Relaxed structures: W2MoSi6

In W2MoSi6, a fraction x of the Si atoms was replaced by Ge. Every composition used one cell of 9 atoms with 6 of these sites, and the atoms and the lattice relaxed.

W2MoGe6 (C222), relaxed in PBEsol (Quantum ESPRESSO):
{"group": "C222", "cell": {"a": 4.785, "b": 8.309, "c": 6.754}, "sites": [["Ge", "4g", 0, 0.1659, 0], ["Ge", "8l", 0.2495, 0.4171, 0.6673], ["Mo", "2b", 0, 0.5, 0], ["W", "4k", 0.25, 0.25, 0.3336]]}
